Crystal record: Ti3Pt5Ag4 (Cm)

Ti3Pt5Ag4 was derived from Pd2Ag (I4/mmm) by replacing Pd by Pt, then rearranging the Pt and Ag atoms into a pattern of space group Cmmm, then replacing 37.5% of the Pt by Ti in an ordered pattern.

Method
PBEsol: plane-wave DFT (VASP), gave the structure
PET-OMat-S: machine-learned potential, relaxed for itself

Computing times, on virtual CPUs of a shared Intel Xeon server
Method | k-points | One run
PBEsol (VASP) | 6×6×5 | not given
r2SCAN (VASP) | 6×6×5 | not given
r2SCAN-L (VASP) | 6×6×5 | not given
PET-OMat-S | n/a | under 1 s on 1 CPU
PBEsol+DMFT (w2dynamics) | 6×6×6 | 12 min on 16 CPUs
One run is the wall time to compute the 12-atom cell from scratch, at fixed geometry with those k-points, plus any analysis of its bands, orbitals and charges, which differs between methods. DMFT's k-points and times are for primitive cells, which can have fewer atoms, and one run covers its bands and all the iterations of its loop.

The density of states is a broadened average over interpolated bands, and can be 20% or more from the value at the Fermi level itself.

Structure
data_Ti3Pt5Ag4
_symmetry_space_group_name_H-M 'Cm'
_symmetry_Int_Tables_number 8
_cell_length_a 8.021
_cell_length_b 7.817
_cell_length_c 6.378
_cell_angle_alpha 90
_cell_angle_beta 109.32
_cell_angle_gamma 90
loop_
_atom_site_label
_atom_site_fract_x
_atom_site_fract_y
_atom_site_fract_z
Pt1 0.4205 0.2582 0.6696
Pt2 0.6706 0 0.6634
Pt3 0.1671 0 0.6532
Pt4 0.8203 0 0.2814
Ti1 0.3405 0 0.3886
Ag1 0.0802 0.2561 0.3243
Ag2 0.2501 0.2157 0.0041
Ti2 0.9666 0 0.9905
Ti3 0.5136 0 0.949

Properties
Property | PBEsol | PET-OMat-S
Formation energy (eV/atom) | −0.339 | −0.329
Volume per atom (Å³) | 15.72 | 16.52
Bulk modulus (GPa) | n/a | 111
Density of states within 0.4 eV of E_F (states/eV per atom) | 0.77 | n/a

It has no band gap in PBEsol. The force field EAM disagrees on the bulk modulus, giving 150 GPa. Dynamical mean-field theory (PBEsol+DMFT in w2dynamics; U = 3.7 eV and J = 0.57 eV on Ti d) describes the paramagnet at 600 K. Such results depend on U and J. The paramagnet is a Fermi liquid. It has a mass enhancement of 1.2 and no large unscreened d moment.

Stability
At 0 K, PET-OMat-S finds no imaginary vibration at the zone centre. Its PBEsol energy of mixing from Pt2Ag and Ti2Ag in the Cmmm structure is −401 meV/atom.